Relaxed structures: Sn2Te3S

Biaxial strain was applied to Sn2Te3S in the (010) plane. Positive strain is tensile. Indices refer to the conventional cell of the ordered crystal (Cm). The atoms and the rest of the lattice relaxed, so that the only stress is the imposed one.

Sn2Te3S (Cm), relaxed in rev-vdW-DF2 (VASP):
{"group": "Cm", "cell": {"a": 25.484, "b": 4.04, "c": 7.054, "beta": 104.09}, "sites": [["S", "2a", 0.0012, 0.5, 0.5246], ["S", "2a", 0.254, 0.5, 0.7544], ["Sn", "2a", 0.0547, 0, 0.4057], ["Sn", "2a", 0.065, 0.5, 0.8942], ["Sn", "2a", 0.3067, 0.5, 0.4809], ["Sn", "2a", 0.3137, 0, 0.967], ["Te", "2a", 0.1325, 0.5, 0.3075], ["Te", "2a", 0.1357, 0, 0.7801], ["Te", "2a", 0.2332, 0, 0.2204], ["Te", "2a", 0.3837, 0, 0.6938], ["Te", "2a", 0.3845, 0.5, 0.2206], ["Te", "2a", 0.4853, 0.5, 0.0007]]}

Sn2Te3S (Cm), -3% biaxial strain in the (010) plane, relaxed in r2SCAN+D3(BJ) (VASP):
{"group": "Cm", "cell": {"a": 25.979, "b": 4.101, "c": 6.747, "beta": 104.18}, "sites": [["S", "2a", 0.0042, 0.5, 0.5039], ["S", "2a", 0.2556, 0.5, 0.7735], ["Sn", "2a", 0.0573, 0, 0.3898], ["Sn", "2a", 0.063, 0.5, 0.878], ["Sn", "2a", 0.307, 0.5, 0.4923], ["Sn", "2a", 0.3125, 0, 0.9843], ["Te", "2a", 0.1292, 0.5, 0.2966], ["Te", "2a", 0.1323, 0, 0.779], ["Te", "2a", 0.2379, 0, 0.2466], ["Te", "2a", 0.3795, 0, 0.7046], ["Te", "2a", 0.381, 0.5, 0.2255], ["Te", "2a", 0.4904, 0.5, 0.9759]]}

Sn2Te3S (Cm), -3% biaxial strain in the (010) plane, relaxed in rev-vdW-DF2 (VASP):
{"group": "Cm", "cell": {"a": 24.699, "b": 4.204, "c": 6.844, "beta": 104.09}, "sites": [["S", "2a", 0.2468, 0, 0.2262], ["S", "2a", 0.4999, 0, 0.4904], ["Sn", "2a", 0.1843, 0.5, 0.0192], ["Sn", "2a", 0.1954, 0, 0.5109], ["Sn", "2a", 0.4346, 0, 0.1161], ["Sn", "2a", 0.4458, 0.5, 0.6055], ["Te", "2a", 0.0174, 0, 0.0217], ["Te", "2a", 0.1121, 0, 0.7714], ["Te", "2a", 0.1156, 0.5, 0.3105], ["Te", "2a", 0.2684, 0.5, 0.766], ["Te", "2a", 0.3624, 0.5, 0.2225], ["Te", "2a", 0.3672, 0, 0.6896]]}

Sn2Te3S (Cm), -1.5% biaxial strain in the (010) plane, relaxed in r2SCAN+D3(BJ) (VASP):
{"group": "Cm", "cell": {"a": 26.38, "b": 4.041, "c": 6.851, "beta": 104.18}, "sites": [["S", "2a", 0.0051, 0.5, 0.5154], ["S", "2a", 0.2562, 0.5, 0.7617], ["Sn", "2a", 0.0573, 0, 0.3983], ["Sn", "2a", 0.0634, 0.5, 0.8868], ["Sn", "2a", 0.3078, 0.5, 0.4847], ["Sn", "2a", 0.3117, 0, 0.9745], ["Te", "2a", 0.1285, 0.5, 0.2999], ["Te", "2a", 0.1316, 0, 0.7822], ["Te", "2a", 0.2388, 0, 0.2377], ["Te", "2a", 0.3789, 0, 0.7022], ["Te", "2a", 0.3794, 0.5, 0.2179], ["Te", "2a", 0.4914, 0.5, 0.9887]]}

Sn2Te3S (Cm), -1.5% biaxial strain in the (010) plane, relaxed in rev-vdW-DF2 (VASP):
{"group": "Cm", "cell": {"a": 25.081, "b": 4.116, "c": 6.95, "beta": 104.09}, "sites": [["S", "2a", 0.2464, 0, 0.2378], ["S", "2a", 0.4996, 0, 0.4812], ["Sn", "2a", 0.1853, 0.5, 0.027], ["Sn", "2a", 0.1942, 0, 0.5161], ["Sn", "2a", 0.4348, 0, 0.1101], ["Sn", "2a", 0.4457, 0.5, 0.5995], ["Te", "2a", 0.0163, 0, 0.0092], ["Te", "2a", 0.1138, 0, 0.7752], ["Te", "2a", 0.1157, 0.5, 0.3077], ["Te", "2a", 0.2675, 0.5, 0.7743], ["Te", "2a", 0.3634, 0.5, 0.2211], ["Te", "2a", 0.3675, 0, 0.6908]]}

Sn2Te3S (Cm), +1.5% biaxial strain in the (010) plane, relaxed in r2SCAN+D3(BJ) (VASP):
{"group": "Cm", "cell": {"a": 27.184, "b": 3.949, "c": 7.06, "beta": 104.18}, "sites": [["S", "2a", 0.2427, 0, 0.2505], ["S", "2a", 0.4929, 0, 0.4737], ["Sn", "2a", 0.1898, 0.5, 0.0387], ["Sn", "2a", 0.1913, 0, 0.5243], ["Sn", "2a", 0.4365, 0, 0.1025], ["Sn", "2a", 0.4424, 0.5, 0.591], ["Te", "2a", 0.0063, 0, 0.9944], ["Te", "2a", 0.1224, 0.5, 0.3009], ["Te", "2a", 0.1236, 0, 0.7943], ["Te", "2a", 0.2591, 0.5, 0.7703], ["Te", "2a", 0.3699, 0.5, 0.2133], ["Te", "2a", 0.3731, 0, 0.6962]]}

Sn2Te3S (Cm), +1.5% biaxial strain in the (010) plane, relaxed in rev-vdW-DF2 (VASP):
{"group": "Cm", "cell": {"a": 25.845, "b": 3.978, "c": 7.161, "beta": 104.09}, "sites": [["S", "2a", 0.0021, 0.5, 0.5288], ["S", "2a", 0.2546, 0.5, 0.7481], ["Sn", "2a", 0.0553, 0, 0.4103], ["Sn", "2a", 0.0642, 0.5, 0.8978], ["Sn", "2a", 0.3072, 0.5, 0.4768], ["Sn", "2a", 0.313, 0, 0.9604], ["Te", "2a", 0.1318, 0.5, 0.3063], ["Te", "2a", 0.1345, 0, 0.7833], ["Te", "2a", 0.2345, 0, 0.2165], ["Te", "2a", 0.3835, 0, 0.694], ["Te", "2a", 0.3836, 0.5, 0.218], ["Te", "2a", 0.4858, 0.5, 0.0098]]}

Sn2Te3S (Cm), +3% biaxial strain in the (010) plane, relaxed in r2SCAN+D3(BJ) (VASP):
{"group": "Cm", "cell": {"a": 27.585, "b": 3.902, "c": 7.164, "beta": 104.18}, "sites": [["S", "2a", 0.008, 0.5, 0.5298], ["S", "2a", 0.2578, 0.5, 0.7471], ["Sn", "2a", 0.0577, 0, 0.4134], ["Sn", "2a", 0.0637, 0.5, 0.9023], ["Sn", "2a", 0.3091, 0.5, 0.4717], ["Sn", "2a", 0.3092, 0, 0.9555], ["Te", "2a", 0.1262, 0.5, 0.3057], ["Te", "2a", 0.1294, 0, 0.7877], ["Te", "2a", 0.242, 0, 0.2257], ["Te", "2a", 0.3752, 0.5, 0.1996], ["Te", "2a", 0.3768, 0, 0.6993], ["Te", "2a", 0.4948, 0.5, 0.0122]]}

Sn2Te3S (Cm), +3% biaxial strain in the (010) plane, relaxed in rev-vdW-DF2 (VASP):
{"group": "Cm", "cell": {"a": 26.227, "b": 3.892, "c": 7.267, "beta": 104.09}, "sites": [["S", "2a", 0.2438, 0, 0.2611], ["S", "2a", 0.498, 0, 0.4663], ["Sn", "2a", 0.1867, 0.5, 0.0506], ["Sn", "2a", 0.192, 0, 0.5299], ["Sn", "2a", 0.4372, 0, 0.0958], ["Sn", "2a", 0.4452, 0.5, 0.5829], ["Te", "2a", 0.0169, 0, 0.9755], ["Te", "2a", 0.1147, 0, 0.7825], ["Te", "2a", 0.1151, 0.5, 0.309], ["Te", "2a", 0.2632, 0.5, 0.7924], ["Te", "2a", 0.3673, 0.5, 0.212], ["Te", "2a", 0.3698, 0, 0.6921]]}

Sn2Te3S (Cm), +3% biaxial strain in the (010) plane, other dimensions held, relaxed in r2SCAN+D3(BJ) (VASP):
{"group": "Cm", "cell": {"a": 27.585, "b": 3.989, "c": 7.164, "beta": 104.18}, "sites": [["S", "2a", 0.0087, 0.5, 0.5271], ["S", "2a", 0.2587, 0.5, 0.75], ["Sn", "2a", 0.0584, 0, 0.4105], ["Sn", "2a", 0.0628, 0.5, 0.8972], ["Sn", "2a", 0.309, 0.5, 0.4753], ["Sn", "2a", 0.3102, 0, 0.9601], ["Te", "2a", 0.1254, 0.5, 0.3018], ["Te", "2a", 0.1284, 0, 0.7887], ["Te", "2a", 0.2425, 0, 0.2312], ["Te", "2a", 0.3748, 0.5, 0.202], ["Te", "2a", 0.3762, 0, 0.6976], ["Te", "2a", 0.4948, 0.5, 0.0084]]}

Sn2Te3S (Cm), +3% biaxial strain in the (010) plane, other dimensions held, relaxed in rev-vdW-DF2 (VASP):
{"group": "Cm", "cell": {"a": 26.227, "b": 4.041, "c": 7.267, "beta": 104.09}, "sites": [["S", "2a", 0.2436, 0, 0.2504], ["S", "2a", 0.4962, 0, 0.4725], ["Sn", "2a", 0.187, 0.5, 0.0397], ["Sn", "2a", 0.192, 0, 0.5215], ["Sn", "2a", 0.4374, 0, 0.105], ["Sn", "2a", 0.4434, 0.5, 0.5888], ["Te", "2a", 0.013, 0, 0.9879], ["Te", "2a", 0.1177, 0.5, 0.3064], ["Te", "2a", 0.1183, 0, 0.7868], ["Te", "2a", 0.2635, 0.5, 0.7785], ["Te", "2a", 0.3678, 0.5, 0.2137], ["Te", "2a", 0.37, 0, 0.6988]]}
